Relaxed structures: Co4Pt5Zn

Films of Co4Pt5Zn with (110) faces were cut to different thicknesses. Each has the bulk's composition, and bare surfaces. The in-plane lattice was held at the bulk's, and all atoms relaxed.

Co4Pt5Zn (P4/mmm), spin-polarized, relaxed in r2SCAN:
{"group": "P4/mmm", "cell": {"a": 2.71, "c": 18.437}, "sites": [["Co", "2g", 0, 0, 0.0999], ["Co", "2g", 0, 0, 0.3], ["Pt", "1c", 0.5, 0.5, 0], ["Pt", "2h", 0.5, 0.5, 0.1996], ["Pt", "2h", 0.5, 0.5, 0.3986], ["Zn", "1b", 0, 0, 0.5]]}

The (110) surface of Co4Pt5Zn (P4/mmm), 3.8 Å film, spin-polarized, relaxed in r2SCAN:
20
Lattice="18.437 0 0 0 3.8317 0 0 0 14.9022" pbc="T T F"
Zn 9.218 1.916 6.255
Pt 0 0 6.527
Pt 3.756 0 6.547
Pt 7.48 0 6.503
Pt 10.957 0 6.503
Pt 14.681 0 6.547
Co 1.861 1.916 6.626
Co 5.635 1.916 6.607
Co 12.802 1.916 6.607
Co 16.576 1.916 6.626
Co 1.861 0 8.276
Co 5.635 0 8.295
Co 12.802 0 8.295
Co 16.576 0 8.276
Pt 0 1.916 8.375
Pt 3.756 1.916 8.355
Pt 7.48 1.916 8.399
Pt 10.957 1.916 8.399
Pt 14.681 1.916 8.355
Zn 9.218 0 8.648

The (110) surface of Co4Pt5Zn (P4/mmm), 3.8 Å film, spin-polarized, relaxed in PBEsol:
20
Lattice="18.2026 0 0 0 3.804 0 0 0 14.9022" pbc="T T F"
Zn 9.101 1.902 6.144
Pt 0 0 6.54
Pt 3.733 0 6.544
Pt 7.458 0 6.503
Pt 10.744 0 6.503
Pt 14.469 0 6.544
Co 1.867 1.902 6.707
Co 5.608 1.902 6.716
Co 12.595 1.902 6.716
Co 16.335 1.902 6.707
Co 1.867 0 8.195
Co 5.608 0 8.186
Co 12.595 0 8.186
Co 16.335 0 8.195
Pt 0 1.902 8.362
Pt 3.733 1.902 8.358
Pt 7.458 1.902 8.4
Pt 10.744 1.902 8.4
Pt 14.469 1.902 8.358
Zn 9.101 0 8.758

The (110) surface of Co4Pt5Zn (P4/mmm), 5.7 Å film, spin-polarized, relaxed in r2SCAN:
30
Lattice="18.437 0 0 0 3.8317 0 0 0 16.8044" pbc="T T F"
Zn 9.218 1.916 6.216
Pt 0 0 6.528
Pt 3.734 0 6.529
Pt 7.415 0 6.466
Pt 11.022 0 6.466
Pt 14.703 0 6.529
Co 1.864 1.916 6.604
Co 5.599 1.916 6.58
Co 12.838 1.916 6.58
Co 16.573 1.916 6.604
Co 1.871 0 8.402
Co 5.598 0 8.402
Zn 9.218 0 8.402
Co 12.839 0 8.402
Co 16.566 0 8.402
Pt 0 1.916 8.402
Pt 3.742 1.916 8.402
Pt 7.445 1.916 8.402
Pt 10.992 1.916 8.402
Pt 14.695 1.916 8.402
Co 1.864 1.916 10.2
Co 5.599 1.916 10.224
Co 12.838 1.916 10.224
Co 16.573 1.916 10.2
Pt 0 0 10.276
Pt 3.734 0 10.275
Pt 7.415 0 10.339
Pt 11.022 0 10.339
Pt 14.703 0 10.275
Zn 9.218 1.916 10.588

The (110) surface of Co4Pt5Zn (P4/mmm), 5.7 Å film, spin-polarized, relaxed in PBEsol:
30
Lattice="18.2026 0 0 0 3.804 0 0 0 16.8044" pbc="T T F"
Zn 9.101 1.902 6.197
Pt 7.3 0 6.491
Pt 10.903 0 6.491
Pt 0 0 6.555
Pt 3.665 0 6.564
Pt 14.538 0 6.564
Co 1.827 1.902 6.613
Co 16.376 1.902 6.613
Co 5.496 1.902 6.654
Co 12.707 1.902 6.654
Co 1.828 0 8.402
Co 5.507 0 8.402
Zn 9.101 0 8.402
Co 12.696 0 8.402
Co 16.375 0 8.402
Pt 0 1.902 8.402
Pt 3.64 1.902 8.402
Pt 7.326 1.902 8.402
Pt 10.877 1.902 8.402
Pt 14.563 1.902 8.402
Pt 0 0 10.249
Pt 3.665 0 10.24
Pt 14.538 0 10.24
Co 1.827 1.902 10.191
Co 5.496 1.902 10.15
Co 12.707 1.902 10.15
Co 16.376 1.902 10.191
Pt 7.3 0 10.313
Pt 10.903 0 10.313
Zn 9.101 1.902 10.608

The (110) surface of Co4Pt5Zn (P4/mmm), 7.6 Å film, spin-polarized, relaxed in r2SCAN:
40
Lattice="18.437 0 0 0 3.8317 0 0 0 18.7066" pbc="T T F"
Zn 9.218 1.916 6.185
Pt 7.398 0 6.433
Pt 11.039 0 6.433
Pt 0 0 6.53
Pt 3.722 0 6.53
Pt 14.715 0 6.53
Co 1.857 1.916 6.614
Co 5.57 1.916 6.562
Co 12.867 1.916 6.562
Co 16.58 1.916 6.614
Zn 9.218 0 8.318
Co 1.869 0 8.363
Co 5.591 0 8.366
Co 12.846 0 8.366
Co 16.568 0 8.363
Pt 0 1.916 8.409
Pt 3.731 1.916 8.407
Pt 7.422 1.916 8.369
Pt 11.015 1.916 8.369
Pt 14.706 1.916 8.407
Pt 0 0 10.298
Pt 3.731 0 10.3
Pt 7.422 0 10.337
Pt 11.015 0 10.337
Pt 14.706 0 10.3
Co 1.869 1.916 10.344
Co 5.591 1.916 10.341
Co 12.846 1.916 10.341
Co 16.568 1.916 10.344
Zn 9.218 1.916 10.388
Co 1.857 0 12.093
Co 5.57 0 12.145
Co 12.867 0 12.145
Co 16.58 0 12.093
Pt 0 1.916 12.176
Pt 3.722 1.916 12.177
Pt 14.715 1.916 12.177
Pt 7.398 1.916 12.273
Pt 11.039 1.916 12.273
Zn 9.218 0 12.522

The (110) surface of Co4Pt5Zn (P4/mmm), 7.6 Å film, spin-polarized, relaxed in PBEsol:
40
Lattice="18.2026 0 0 0 3.804 0 0 0 18.7066" pbc="T T F"
Zn 9.101 1.902 6.191
Pt 7.301 0 6.467
Pt 10.901 0 6.467
Pt 0 0 6.573
Pt 3.644 0 6.57
Pt 14.559 0 6.57
Co 5.472 1.902 6.643
Co 12.73 1.902 6.643
Co 1.83 1.902 6.662
Co 16.373 1.902 6.662
Co 1.831 0 8.337
Co 5.505 0 8.297
Zn 9.101 0 8.336
Co 12.698 0 8.297
Co 16.372 0 8.337
Pt 0 1.902 8.426
Pt 3.666 1.902 8.428
Pt 7.282 1.902 8.392
Pt 10.921 1.902 8.392
Pt 14.536 1.902 8.428
Pt 0 0 10.28
Pt 3.666 0 10.278
Pt 7.282 0 10.315
Pt 10.921 0 10.315
Pt 14.536 0 10.278
Co 1.831 1.902 10.37
Co 5.505 1.902 10.409
Zn 9.101 1.902 10.37
Co 12.698 1.902 10.409
Co 16.372 1.902 10.37
Co 1.83 0 12.044
Co 16.373 0 12.044
Co 5.472 0 12.064
Co 12.73 0 12.064
Pt 0 1.902 12.134
Pt 3.644 1.902 12.137
Pt 14.559 1.902 12.137
Pt 7.301 1.902 12.24
Pt 10.901 1.902 12.24
Zn 9.101 0 12.515
